In2Ga4P3As3 (Cm)

This crystal was derived from In2PAs (P3m1; itself made from InP by substitution) by replacing 66.7% of the In by Ga in an ordered pattern.

PBE: plane-wave DFT (our DFT code), gave the structure
PBEsol0: hybrid DFT (VASP), at the PBE geometry
PET-OMat-S: machine-learned potential, relaxed for itself

Computing times, on virtual CPUs of a shared Intel Xeon (Granite Rapids) server
Method | k-points | One run
PBE (our DFT code) | 4×4×4 | 2.9 min on 1 CPU
r2SCAN (our DFT code) | 4×4×4 | 98 s on 1 CPU
PBEsol0 (VASP) | 2×2×2 | not given
PET-OMat-S | n/a | under 1 s on 1 CPU
One run is the wall time to compute the 12-atom cell from scratch, at fixed geometry with those k-points, plus any analysis of its bands, orbitals and charges, which differs between methods.

The formation energy's elemental references include orthorhombic P.

Property | Method and value
Band gap (eV) | PBE gives 0.42, PBEsol0 gives 1.90
Formation energy (eV/atom) | PBE gives −0.317, PET-OMat-S gives −0.310
Volume per atom (Å³) | PBE gives 23.98, PET-OMat-S gives 24.05
Bulk modulus (GPa) | PBE gives 63, PET-OMat-S gives 61

In PBE the gap is direct in this ordered cell; the valence edge is mainly As p and P p; the conduction edge is mainly Ga s, P s and In s. The tight-binding model GFN1-xTB has no result, as it failed a test of convergence.

At 0 K, PBE finds no imaginary vibration at the zone centre. Its PBE energy of mixing from In2PAs and Ga2PAs in the P3m1 structure is +6 meV/atom.

data_In2Ga4P3As3
_symmetry_space_group_name_H-M 'Cm'
_symmetry_Int_Tables_number 8
_cell_length_a 7.048
_cell_length_b 12.203
_cell_length_c 6.691
_cell_angle_alpha 90
_cell_angle_beta 90
_cell_angle_gamma 90
loop_
_atom_site_label
_atom_site_fract_x
_atom_site_fract_y
_atom_site_fract_z
P1 0.4913 0.1761 0.6327
P2 0.0191 0 0.6082
As1 0.1753 0.1761 0.1347
As2 0.6478 0 0.1083
Ga1 0.1695 0.169 0.5083
In1 0.6625 0 0.5056
Ga2 0.4964 0.1698 0.9917
In2 0.0056 0 0.9931